Relaxed structures: CsKMoOF5

Biaxial strain was applied to CsKMoOF5 in the (010) plane. Positive strain is tensile. Indices refer to the conventional cell of the ordered crystal (Imm2). On the tetragonal axes of the simpler crystal in which K and Cs aren't told apart, (010) is of the type {100}. The atoms and the rest of the lattice relaxed, so that the only stress is the imposed one.

CsKMoOF5 (Imm2), spin-polarized, unstable to distortion according to a learned potential, relaxed in PBEsol (VASP):
{"group": "Imm2", "cell": {"a": 6.204, "b": 6.228, "c": 9.011}, "sites": [["Cs", "2b", 0, 0.5, 0.998], ["F", "2a", 0, 0, 0.5332], ["F", "8e", 0.2169, 0.2263, 0.7312], ["K", "2b", 0, 0.5, 0.5349], ["Mo", "2a", 0, 0, 0.7567], ["O", "2a", 0, 0, 0.9466]]}

CsKMoOF5 (Imm2), -2% biaxial strain in the (010) plane, spin-polarized, relaxed in HSE06 (VASP):
{"group": "Imm2", "cell": {"a": 6.248, "b": 6.406, "c": 9.075}, "sites": [["Cs", "2b", 0, 0.5, 0.0042], ["F", "2a", 0, 0, 0.4651], ["F", "8e", 0.2148, 0.2198, 0.2685], ["K", "2b", 0, 0.5, 0.4621], ["Mo", "2a", 0, 0, 0.2433], ["O", "2a", 0, 0, 0.0571]]}

CsKMoOF5 (Imm2), -2% biaxial strain in the (010) plane, spin-polarized, relaxed in PBEsol (VASP):
{"group": "Imm2", "cell": {"a": 6.079, "b": 6.322, "c": 8.83}, "sites": [["Cs", "2b", 0, 0.5, 0.0082], ["F", "2a", 0, 0, 0.4695], ["F", "8e", 0.2211, 0.2233, 0.2673], ["K", "2b", 0, 0.5, 0.4691], ["Mo", "2a", 0, 0, 0.2419], ["O", "2a", 0, 0, 0.0481]]}

CsKMoOF5 (Imm2), -2% biaxial strain in the (010) plane, spin-polarized, relaxed in r2SCAN (VASP):
{"group": "Imm2", "cell": {"a": 6.084, "b": 6.367, "c": 8.773}, "sites": [["Cs", "2b", 0, 0.5, 0.0103], ["F", "2a", 0, 0, 0.4704], ["F", "8e", 0.222, 0.222, 0.2662], ["K", "2b", 0, 0.5, 0.4735], ["Mo", "2a", 0, 0, 0.2407], ["O", "2a", 0, 0, 0.0461]]}

CsKMoOF5 (Imm2), -1% biaxial strain in the (010) plane, spin-polarized, relaxed in HSE06 (VASP):
{"group": "Imm2", "cell": {"a": 6.312, "b": 6.362, "c": 9.167}, "sites": [["Cs", "2b", 0, 0.5, 0.9989], ["F", "2a", 0, 0, 0.5362], ["F", "8e", 0.2127, 0.2211, 0.7307], ["K", "2b", 0, 0.5, 0.5399], ["Mo", "2a", 0, 0, 0.7559], ["O", "2a", 0, 0, 0.9403]]}

CsKMoOF5 (Imm2), -1% biaxial strain in the (010) plane, spin-polarized, relaxed in PBEsol (VASP):
{"group": "Imm2", "cell": {"a": 6.141, "b": 6.273, "c": 8.92}, "sites": [["Cs", "2b", 0, 0.5, 0.0051], ["F", "2a", 0, 0, 0.4682], ["F", "8e", 0.219, 0.2249, 0.268], ["K", "2b", 0, 0.5, 0.4672], ["Mo", "2a", 0, 0, 0.2426], ["O", "2a", 0, 0, 0.0508]]}

CsKMoOF5 (Imm2), -1% biaxial strain in the (010) plane, spin-polarized, relaxed in r2SCAN (VASP):
{"group": "Imm2", "cell": {"a": 6.146, "b": 6.314, "c": 8.863}, "sites": [["Cs", "2b", 0, 0.5, 0.0071], ["F", "2a", 0, 0, 0.469], ["F", "8e", 0.2197, 0.2239, 0.267], ["K", "2b", 0, 0.5, 0.4717], ["Mo", "2a", 0, 0, 0.2414], ["O", "2a", 0, 0, 0.0488]]}

CsKMoOF5 (Imm2), +1% biaxial strain in the (010) plane, spin-polarized, relaxed in HSE06 (VASP):
{"group": "Imm2", "cell": {"a": 6.282, "b": 6.439, "c": 9.352}, "sites": [["Cs", "2b", 0, 0.5, 0.4947], ["F", "2a", 0, 0, 0.4613], ["F", "8e", 0.2233, 0.209, 0.2708], ["K", "2b", 0, 0.5, 0.9568], ["Mo", "2a", 0, 0, 0.2454], ["O", "2a", 0, 0, 0.0647]]}

CsKMoOF5 (Imm2), +1% biaxial strain in the (010) plane, spin-polarized, relaxed in PBEsol (VASP):
{"group": "Imm2", "cell": {"a": 6.187, "b": 6.265, "c": 9.101}, "sites": [["Cs", "2b", 0, 0.5, 0.499], ["F", "2a", 0, 0, 0.4655], ["F", "8e", 0.2275, 0.215, 0.2695], ["K", "2b", 0, 0.5, 0.9635], ["Mo", "2a", 0, 0, 0.244], ["O", "2a", 0, 0, 0.0559]]}

CsKMoOF5 (Imm2), +1% biaxial strain in the (010) plane, spin-polarized, relaxed in r2SCAN (VASP):
{"group": "Imm2", "cell": {"a": 6.22, "b": 6.27, "c": 9.042}, "sites": [["Cs", "2b", 0, 0.5, 0.5011], ["F", "2a", 0, 0, 0.4663], ["F", "8e", 0.227, 0.2154, 0.2684], ["K", "2b", 0, 0.5, 0.9684], ["Mo", "2a", 0, 0, 0.2428], ["O", "2a", 0, 0, 0.054]]}

CsKMoOF5 (Imm2), +2% biaxial strain in the (010) plane, spin-polarized, relaxed in HSE06 (VASP):
{"group": "Imm2", "cell": {"a": 6.244, "b": 6.503, "c": 9.445}, "sites": [["Cs", "2b", 0, 0.5, 0.4913], ["F", "2a", 0, 0, 0.46], ["F", "8e", 0.2243, 0.2072, 0.2715], ["K", "2b", 0, 0.5, 0.9552], ["Mo", "2a", 0, 0, 0.2461], ["O", "2a", 0, 0, 0.0671]]}

CsKMoOF5 (Imm2), +2% biaxial strain in the (010) plane, spin-polarized, relaxed in PBEsol (VASP):
{"group": "Imm2", "cell": {"a": 6.149, "b": 6.327, "c": 9.191}, "sites": [["Cs", "2b", 0, 0.5, 0.4959], ["F", "2a", 0, 0, 0.4642], ["F", "8e", 0.2286, 0.2131, 0.2702], ["K", "2b", 0, 0.5, 0.9617], ["Mo", "2a", 0, 0, 0.2447], ["O", "2a", 0, 0, 0.0584]]}

CsKMoOF5 (Imm2), +2% biaxial strain in the (010) plane, spin-polarized, relaxed in r2SCAN (VASP):
{"group": "Imm2", "cell": {"a": 6.179, "b": 6.332, "c": 9.131}, "sites": [["Cs", "2b", 0, 0.5, 0.4981], ["F", "2a", 0, 0, 0.465], ["F", "8e", 0.2283, 0.2134, 0.2691], ["K", "2b", 0, 0.5, 0.9667], ["Mo", "2a", 0, 0, 0.2434], ["O", "2a", 0, 0, 0.0565]]}

CsKMoOF5 (Imm2), +2% biaxial strain in the (010) plane, other dimensions held, spin-polarized, relaxed in HSE06 (VASP):
{"group": "Imm2", "cell": {"a": 6.322, "b": 6.503, "c": 9.445}, "sites": [["Cs", "2b", 0, 0.5, 0.4926], ["F", "2a", 0, 0, 0.4602], ["F", "8e", 0.2221, 0.2069, 0.2718], ["K", "2b", 0, 0.5, 0.9519], ["Mo", "2a", 0, 0, 0.2465], ["O", "2a", 0, 0, 0.0675]]}

CsKMoOF5 (Imm2), +2% biaxial strain in the (010) plane, other dimensions held, spin-polarized, relaxed in PBEsol (VASP):
{"group": "Imm2", "cell": {"a": 6.229, "b": 6.327, "c": 9.191}, "sites": [["Cs", "2b", 0, 0.5, 0.4973], ["F", "2a", 0, 0, 0.4643], ["F", "8e", 0.2263, 0.2127, 0.2705], ["K", "2b", 0, 0.5, 0.9585], ["Mo", "2a", 0, 0, 0.245], ["O", "2a", 0, 0, 0.0587]]}

CsKMoOF5 (Imm2), +2% biaxial strain in the (010) plane, other dimensions held, spin-polarized, relaxed in r2SCAN (VASP):
{"group": "Imm2", "cell": {"a": 6.266, "b": 6.332, "c": 9.131}, "sites": [["Cs", "2b", 0, 0.5, 0.4998], ["F", "2a", 0, 0, 0.4651], ["F", "8e", 0.2258, 0.213, 0.2694], ["K", "2b", 0, 0.5, 0.963], ["Mo", "2a", 0, 0, 0.2437], ["O", "2a", 0, 0, 0.0567]]}
